Relaxed structures: Fe3IrN

In Fe3IrN, every Fe atom was replaced by V, Mn or Co. Each began in the structure of Fe3IrN, and the atoms and the lattice relaxed within its symmetry.

Mn3IrN (Pm-3m), not the ground state, relaxed in PBEsol (VASP) (doubtful):
{"group": "Pm-3m", "cell": {"a": 3.715}, "sites": [["Ir", "1a", 0, 0, 0], ["Mn", "3c", 0, 0.5, 0.5], ["N", "1b", 0.5, 0.5, 0.5]]}

Mn3IrN (Pm-3m), not the ground state, relaxed in r2SCAN (VASP) (doubtful):
{"group": "Pm-3m", "cell": {"a": 3.732}, "sites": [["Ir", "1a", 0, 0, 0], ["Mn", "3c", 0, 0.5, 0.5], ["N", "1b", 0.5, 0.5, 0.5]]}

Co3IrN (Pm-3m), spin-polarized, relaxed in r2SCAN (VASP) (doubtful):
{"group": "Pm-3m", "cell": {"a": 3.77}, "sites": [["Co", "3c", 0, 0.5, 0.5], ["Ir", "1a", 0, 0, 0], ["N", "1b", 0.5, 0.5, 0.5]]}

V3IrN (Pm-3m), held on the lattice of Fe3IrN, relaxed in PBEsol (VASP):
{"group": "Pm-3m", "cell": {"a": 3.767}, "sites": [["Ir", "1a", 0, 0, 0], ["N", "1b", 0.5, 0.5, 0.5], ["V", "3c", 0, 0.5, 0.5]]}

V3IrN (Pm-3m), held on the lattice of Fe3IrN, relaxed in r2SCAN (VASP):
{"group": "Pm-3m", "cell": {"a": 3.842}, "sites": [["Ir", "1a", 0, 0, 0], ["N", "1b", 0.5, 0.5, 0.5], ["V", "3c", 0, 0.5, 0.5]]}
